Relaxed structures: CdZnO2

In CdZnO2, every Cd atom was replaced by Mg, Cu or Ge. Each began in the structure of CdZnO2, and the atoms and the lattice relaxed within its symmetry.

GeZnO2 (P-4m2), unstable to distortion according to a learned potential, relaxed in PBE (VASP):
{"group": "P-4m2", "cell": {"a": 3.439, "c": 4.897}, "sites": [["Ge", "1a", 0, 0, 0], ["O", "2g", 0, 0.5, 0.2811], ["Zn", "1c", 0.5, 0.5, 0.5]]}

GeZnO2 (P-4m2), held on the lattice of CdZnO2, relaxed in PBE (VASP):
{"group": "P-4m2", "cell": {"a": 3.424, "c": 4.968}, "sites": [["Ge", "1a", 0, 0, 0], ["O", "2g", 0, 0.5, 0.2808], ["Zn", "1c", 0.5, 0.5, 0.5]]}
